Relaxed structures: W2O3S3

In W2O3S3 at 4 GPa, every S atom was replaced by Se or Te. Each began in the structure of W2O3S3, and the atoms and the lattice relaxed at 4 GPa within its symmetry.

W2O3S3 (Cmm2), at 4 GPa, relaxed in r2SCAN (VASP):
{"group": "Cmm2", "cell": {"a": 7.252, "b": 9.131, "c": 4.798}, "sites": [["O", "2b", 0, 0.5, 0.5265], ["O", "4d", 0.2471, 0.5, 0.9952], ["S", "2a", 0, 0, 0.5182], ["S", "4e", 0, 0.2523, 0.0004], ["W", "2a", 0, 0, 0.08], ["W", "2b", 0, 0.5, 0.884]]}

W2O3S3 (Cmm2), at 4 GPa, relaxed in PBEsol (VASP):
{"group": "Cmm2", "cell": {"a": 7.267, "b": 9.114, "c": 4.691}, "sites": [["O", "2b", 0, 0.5, 0.5188], ["O", "4d", 0.2461, 0.5, 0.001], ["S", "2a", 0, 0, 0.5281], ["S", "4e", 0, 0.2515, 0.9937], ["W", "2a", 0, 0, 0.0775], ["W", "2b", 0, 0.5, 0.8863]]}

W2O3Se3 (Cmm2), at 4 GPa, relaxed in r2SCAN (VASP):
{"group": "Cmm2", "cell": {"a": 7.398, "b": 9.067, "c": 5.134}, "sites": [["O", "2b", 0, 0.5, 0.5552], ["O", "4d", 0.2479, 0.5, 0.9653], ["Se", "2a", 0, 0, 0.4883], ["Se", "4e", 0, 0.2553, 0.108], ["W", "2a", 0, 0, 0.9218], ["W", "2b", 0, 0.5, 0.8881]]}

W2O3Se3 (Cmm2), at 4 GPa, relaxed in PBEsol (VASP):
{"group": "Cmm2", "cell": {"a": 7.417, "b": 9.029, "c": 4.966}, "sites": [["O", "2b", 0, 0.5, 0.5404], ["O", "4d", 0.2473, 0.5, 0.9603], ["Se", "2a", 0, 0, 0.479], ["Se", "4e", 0, 0.2563, 0.1206], ["W", "2a", 0, 0, 0.9323], ["W", "2b", 0, 0.5, 0.8866]]}

W2O3Te3 (Cmm2), at 4 GPa, relaxed in r2SCAN (VASP):
{"group": "Cmm2", "cell": {"a": 7.37, "b": 9.956, "c": 5.298}, "sites": [["O", "2b", 0, 0.5, 0.5529], ["O", "4d", 0.2454, 0.5, 0.9641], ["Te", "2a", 0, 0, 0.4749], ["Te", "4e", 0, 0.2571, 0.1143], ["W", "2a", 0, 0, 0.9394], ["W", "2b", 0, 0.5, 0.8761]]}

W2O3Te3 (Cmm2), at 4 GPa, relaxed in PBEsol (VASP):
{"group": "Cmm2", "cell": {"a": 7.385, "b": 9.787, "c": 5.215}, "sites": [["O", "2b", 0, 0.5, 0.538], ["O", "4d", 0.2458, 0.5, 0.9487], ["Te", "2a", 0, 0, 0.477], ["Te", "4e", 0, 0.2599, 0.13], ["W", "2a", 0, 0, 0.9593], ["W", "2b", 0, 0.5, 0.8684]]}
